Relaxed structures from a DFT study of interstitial Na in AlN (P63mc)

They can include metastable forms, forms that only their symmetry keeps from distorting, and reference structures, such as a clean host or a free molecule. Many lattices were held, and may come from another functional.

A supercell with the defect (36 Al, 36 N and 1 Na atoms, charge +1), relaxed in r2SCAN:
73
Lattice="9.3154 0 0 4.6577 8.0673 0 0 0 9.952" pbc="T T T"
Al 3.105 1.795 0.013
Al 4.656 4.483 0.015
Al 10.87 4.483 0.015
Al 6.209 7.17 0.013
Al 9.317 7.17 0.013
Al 12.421 7.169 0.015
Na 7.762 2.689 0.884
N 3.103 1.789 1.906
N 6.182 1.776 1.906
N 9.339 1.776 1.906
N 4.644 4.487 1.912
N 7.76 4.509 1.906
N 10.877 4.487 1.912
N 6.209 7.17 1.906
N 9.312 7.17 1.906
N 12.418 7.156 1.912
Al 1.563 0.89 2.513
Al 4.647 0.89 2.514
Al 3.105 3.586 2.503
Al 4.657 6.274 2.503
Al 7.763 6.287 2.513
Al 10.868 6.274 2.503
Al 7.763 0.831 2.563
Al 6.154 3.618 2.563
Al 9.371 3.618 2.563
N 1.554 0.899 4.404
N 4.661 0.899 4.404
N 7.765 0.895 4.43
N 3.108 3.592 4.397
N 6.209 3.59 4.43
N 9.321 3.59 4.43
N 4.657 6.275 4.397
N 7.765 6.276 4.404
N 10.874 6.275 4.397
Al 3.105 1.8 4.977
Al 6.205 1.79 5.006
Al 9.321 1.79 5.006
Al 4.647 4.488 5.005
Al 7.763 4.488 5.006
Al 10.879 4.488 5.005
Al 6.205 7.168 4.977
Al 9.321 7.168 4.977
Al 12.421 7.159 5.005
N 3.103 1.8 6.864
N 6.204 1.788 6.906
N 9.318 1.788 6.906
N 4.653 4.481 6.897
N 7.761 4.485 6.906
N 10.868 4.481 6.897
N 6.2 7.164 6.864
N 9.321 7.164 6.864
N 12.418 7.166 6.897
Al 1.574 0.884 7.426
Al 4.636 0.884 7.426
Al 7.763 6.299 7.426
Al 7.763 0.89 7.472
Al 3.105 3.585 7.477
Al 6.205 3.588 7.472
Al 9.321 3.588 7.472
Al 4.658 6.275 7.477
Al 10.867 6.275 7.477
N 1.623 0.859 9.321
N 4.592 0.859 9.321
N 7.765 6.356 9.321
N 7.765 0.912 9.382
N 3.108 3.582 9.378
N 6.225 3.581 9.382
N 9.306 3.581 9.383
N 4.665 6.279 9.378
N 10.866 6.28 9.378
Al 6.069 1.711 9.855
Al 9.457 1.712 9.855
Al 7.763 4.645 9.855

A supercell with the defect (96 Al, 96 N and 1 Na atoms, charge +1), relaxed in r2SCAN:
193
Lattice="12.4205 0 0 6.2102 10.7565 0 0 0 14.928" pbc="T T T"
Al 3.137 1.792 0.008
Al 6.178 1.792 0.008
Al 4.658 4.484 0.007
Al 7.757 4.485 0.011
Al 13.978 4.485 0.011
Al 6.208 7.17 0.007
Al 9.3 7.2 0.008
Al 12.436 7.199 0.008
Al 15.527 7.17 0.007
Al 7.78 9.832 0.008
Al 13.956 9.833 0.008
Al 10.868 9.86 0.004
Al 17.078 9.854 0.011
Na 10.867 2.69 0.866
N 3.108 1.791 1.905
N 6.206 1.791 1.905
N 9.287 1.777 1.899
N 12.448 1.776 1.899
N 4.657 4.482 1.905
N 7.745 4.492 1.91
N 10.867 4.514 1.9
N 13.99 4.491 1.911
N 6.209 7.17 1.905
N 9.314 7.174 1.905
N 12.421 7.174 1.905
N 15.526 7.17 1.905
N 17.078 9.84 1.91
N 7.765 9.857 1.905
N 10.868 9.86 1.904
N 13.97 9.857 1.905
Al 1.569 0.887 2.513
Al 4.658 0.893 2.503
Al 7.746 0.887 2.512
Al 3.116 3.585 2.502
Al 6.199 3.585 2.502
Al 4.658 6.275 2.498
Al 7.758 6.284 2.502
Al 10.868 6.294 2.513
Al 13.978 6.284 2.502
Al 6.216 8.955 2.502
Al 9.318 8.966 2.503
Al 12.418 8.966 2.503
Al 15.52 8.955 2.502
Al 10.868 0.829 2.556
Al 9.257 3.62 2.557
Al 12.479 3.619 2.557
N 1.554 0.896 4.405
N 4.658 0.897 4.398
N 7.763 0.896 4.404
N 10.868 0.893 4.422
N 3.105 3.585 4.399
N 6.211 3.585 4.399
N 9.312 3.588 4.422
N 12.424 3.588 4.422
N 4.658 6.275 4.395
N 7.764 6.275 4.399
N 10.868 6.276 4.405
N 13.973 6.275 4.399
N 6.211 8.965 4.399
N 9.316 8.964 4.398
N 12.421 8.964 4.398
N 15.526 8.965 4.399
Al 3.107 1.793 4.994
Al 6.208 1.793 4.994
Al 9.31 1.789 5.008
Al 12.426 1.789 5.009
Al 4.658 4.483 4.99
Al 7.752 4.488 5.006
Al 10.868 4.489 5.009
Al 13.984 4.488 5.006
Al 6.209 7.17 4.99
Al 9.314 7.173 4.994
Al 12.422 7.173 4.994
Al 15.527 7.17 4.99
Al 17.078 9.848 5.006
Al 7.764 9.858 4.994
Al 10.868 9.86 4.988
Al 13.972 9.858 4.994
N 3.104 1.793 6.889
N 6.211 1.793 6.889
N 9.316 1.793 6.899
N 12.42 1.792 6.899
N 4.657 4.482 6.885
N 7.762 4.482 6.896
N 10.868 4.481 6.899
N 13.973 4.482 6.896
N 6.209 7.17 6.885
N 9.315 7.169 6.889
N 12.42 7.169 6.889
N 15.526 7.17 6.885
N 7.761 9.86 6.889
N 10.868 9.86 6.881
N 13.974 9.86 6.889
N 17.078 9.859 6.896
Al 1.554 0.895 7.481
Al 4.658 0.895 7.471
Al 7.761 0.895 7.481
Al 10.868 0.895 7.488
Al 3.108 3.587 7.478
Al 6.208 3.587 7.478
Al 9.314 3.586 7.488
Al 12.422 3.586 7.488
Al 4.658 6.275 7.476
Al 7.761 6.276 7.478
Al 10.868 6.276 7.481
Al 13.976 6.276 7.478
Al 6.211 8.961 7.478
Al 9.317 8.965 7.471
Al 12.419 8.964 7.471
Al 15.525 8.961 7.478
N 1.553 0.897 9.38
N 4.658 0.895 9.365
N 7.763 0.897 9.38
N 10.868 0.897 9.388
N 3.107 3.589 9.373
N 6.209 3.589 9.373
N 9.316 3.586 9.388
N 12.42 3.586 9.388
N 4.658 6.275 9.374
N 7.76 6.275 9.373
N 10.868 6.275 9.38
N 13.977 6.275 9.373
N 6.209 8.962 9.373
N 9.318 8.965 9.365
N 12.42 8.965 9.365
N 15.528 8.962 9.373
Al 3.111 1.796 9.949
Al 6.204 1.796 9.949
Al 9.31 7.175 9.949
Al 12.426 7.175 9.949
Al 7.763 9.853 9.949
Al 13.973 9.853 9.949
Al 9.313 1.791 9.967
Al 12.423 1.791 9.967
Al 4.658 4.484 9.962
Al 7.759 4.484 9.962
Al 10.868 4.485 9.967
Al 13.977 4.484 9.962
Al 6.208 7.17 9.962
Al 15.528 7.17 9.962
Al 10.868 9.86 9.953
Al 17.078 9.856 9.962
N 3.115 1.798 11.844
N 6.2 1.798 11.844
N 9.305 7.177 11.844
N 12.43 7.177 11.844
N 7.763 9.848 11.844
N 13.972 9.848 11.844
N 9.307 1.788 11.878
N 12.428 1.787 11.878
N 4.657 4.483 11.862
N 7.76 4.483 11.862
N 10.867 4.491 11.878
N 13.975 4.483 11.862
N 6.208 7.17 11.862
N 15.527 7.17 11.862
N 10.868 9.86 11.853
N 17.078 9.857 11.862
Al 1.583 0.879 12.399
Al 4.658 0.895 12.437
Al 7.732 0.879 12.399
Al 10.868 0.889 12.44
Al 3.108 3.586 12.443
Al 6.207 3.586 12.443
Al 9.309 3.589 12.44
Al 12.427 3.589 12.44
Al 4.658 6.275 12.447
Al 7.761 6.277 12.443
Al 10.868 6.31 12.399
Al 13.975 6.277 12.443
Al 6.212 8.961 12.443
Al 9.316 8.964 12.437
Al 12.42 8.964 12.437
Al 15.524 8.961 12.443
N 1.641 0.846 14.298
N 7.676 0.846 14.298
N 4.658 0.891 14.336
N 3.103 3.581 14.347
N 6.213 3.581 14.347
N 4.658 6.275 14.348
N 7.768 6.276 14.347
N 13.968 6.276 14.347
N 10.868 6.377 14.298
N 6.214 8.968 14.347
N 9.32 8.967 14.337
N 12.416 8.967 14.337
N 15.523 8.968 14.347
N 10.868 0.909 14.354
N 9.327 3.58 14.354
N 12.41 3.58 14.354
Al 9.162 1.704 14.826
Al 12.574 1.704 14.826
Al 10.867 4.66 14.826

A supercell with the defect (36 Al, 36 N and 1 Na atoms, charge +1), relaxed in HSE06 with r2SCAN's correction to the forces for the k-mesh:
73
Lattice="9.3133 0 0 4.6567 8.0656 0 0 0 9.9491" pbc="T T T"
Al 3.105 1.795 0.013
Al 4.655 4.482 0.014
Al 10.868 4.482 0.014
Al 6.208 7.169 0.013
Al 9.315 7.169 0.013
Al 12.418 7.167 0.014
Na 7.761 2.688 0.888
N 3.102 1.789 1.906
N 6.179 1.774 1.907
N 9.338 1.774 1.907
N 4.642 4.486 1.911
N 7.759 4.51 1.907
N 10.875 4.486 1.911
N 6.208 7.168 1.906
N 9.309 7.168 1.906
N 12.415 7.154 1.911
Al 1.563 0.89 2.513
Al 4.645 0.89 2.513
Al 3.104 3.585 2.502
Al 4.656 6.273 2.502
Al 7.761 6.286 2.513
Al 10.866 6.273 2.502
Al 7.761 0.83 2.563
Al 6.152 3.617 2.562
Al 9.37 3.617 2.562
N 1.554 0.899 4.403
N 4.66 0.899 4.403
N 7.764 0.894 4.43
N 3.107 3.591 4.396
N 6.208 3.589 4.43
N 9.32 3.589 4.429
N 4.656 6.274 4.396
N 7.764 6.275 4.403
N 10.872 6.274 4.396
Al 3.105 1.799 4.975
Al 6.204 1.79 5.004
Al 9.319 1.79 5.004
Al 4.646 4.487 5.003
Al 7.761 4.487 5.004
Al 10.877 4.488 5.003
Al 6.203 7.166 4.975
Al 9.319 7.166 4.975
Al 12.418 7.157 5.003
N 3.102 1.8 6.862
N 6.202 1.788 6.904
N 9.315 1.788 6.904
N 4.651 4.48 6.895
N 7.759 4.484 6.904
N 10.866 4.48 6.895
N 6.198 7.163 6.862
N 9.319 7.162 6.862
N 12.415 7.164 6.895
Al 1.574 0.884 7.423
Al 4.635 0.884 7.422
Al 7.761 6.298 7.423
Al 7.761 0.89 7.469
Al 3.104 3.584 7.474
Al 6.204 3.588 7.469
Al 9.318 3.588 7.469
Al 4.657 6.274 7.474
Al 10.865 6.274 7.474
N 1.623 0.859 9.318
N 4.591 0.859 9.318
N 7.764 6.354 9.318
N 7.764 0.911 9.379
N 3.107 3.581 9.376
N 6.222 3.581 9.379
N 9.305 3.58 9.38
N 4.664 6.278 9.376
N 10.863 6.278 9.376
Al 6.067 1.711 9.852
Al 9.455 1.711 9.852
Al 7.761 4.644 9.852

A supercell with the defect (36 Al, 36 N and 1 Na atoms, charge +1), relaxed in PBEsol with r2SCAN's correction to the forces for the k-mesh:
73
Lattice="9.3391 0 0 4.6695 8.0879 0 0 0 9.9644" pbc="T T T"
Al 3.113 1.8 0.013
Al 4.669 4.494 0.013
Al 10.897 4.494 0.013
Al 6.224 7.188 0.013
Al 9.342 7.188 0.013
Al 12.453 7.188 0.013
Na 7.782 2.695 0.893
N 3.11 1.793 1.91
N 6.196 1.779 1.91
N 9.364 1.779 1.91
N 4.654 4.498 1.914
N 7.78 4.522 1.91
N 10.905 4.498 1.914
N 6.225 7.188 1.91
N 9.335 7.188 1.91
N 12.449 7.172 1.914
Al 1.567 0.892 2.517
Al 4.659 0.892 2.517
Al 3.113 3.595 2.505
Al 4.669 6.29 2.505
Al 7.782 6.303 2.517
Al 10.896 6.29 2.505
Al 7.782 0.831 2.567
Al 6.168 3.628 2.567
Al 9.396 3.628 2.567
N 1.559 0.902 4.411
N 4.673 0.902 4.411
N 7.786 0.897 4.44
N 3.116 3.602 4.403
N 6.225 3.599 4.44
N 9.345 3.599 4.44
N 4.669 6.291 4.403
N 7.785 6.292 4.411
N 10.902 6.291 4.403
Al 3.113 1.805 4.981
Al 6.221 1.795 5.012
Al 9.345 1.795 5.012
Al 4.659 4.5 5.011
Al 7.783 4.5 5.012
Al 10.907 4.5 5.011
Al 6.22 7.186 4.981
Al 9.346 7.186 4.981
Al 12.453 7.177 5.011
N 3.11 1.806 6.872
N 6.219 1.792 6.917
N 9.341 1.792 6.917
N 4.664 4.493 6.908
N 7.78 4.496 6.917
N 10.896 4.493 6.908
N 6.214 7.181 6.872
N 9.346 7.181 6.872
N 12.449 7.183 6.908
Al 1.579 0.886 7.431
Al 4.647 0.886 7.431
Al 7.782 6.316 7.431
Al 7.782 0.892 7.481
Al 3.113 3.594 7.486
Al 6.22 3.598 7.481
Al 9.344 3.598 7.481
Al 4.67 6.291 7.486
Al 10.895 6.291 7.486
N 1.633 0.859 9.329
N 4.599 0.859 9.329
N 7.785 6.378 9.329
N 7.785 0.916 9.396
N 3.116 3.592 9.391
N 6.242 3.59 9.396
N 9.329 3.59 9.396
N 4.677 6.296 9.391
N 10.894 6.296 9.391
Al 6.081 1.714 9.863
Al 9.485 1.714 9.863
Al 7.783 4.661 9.863
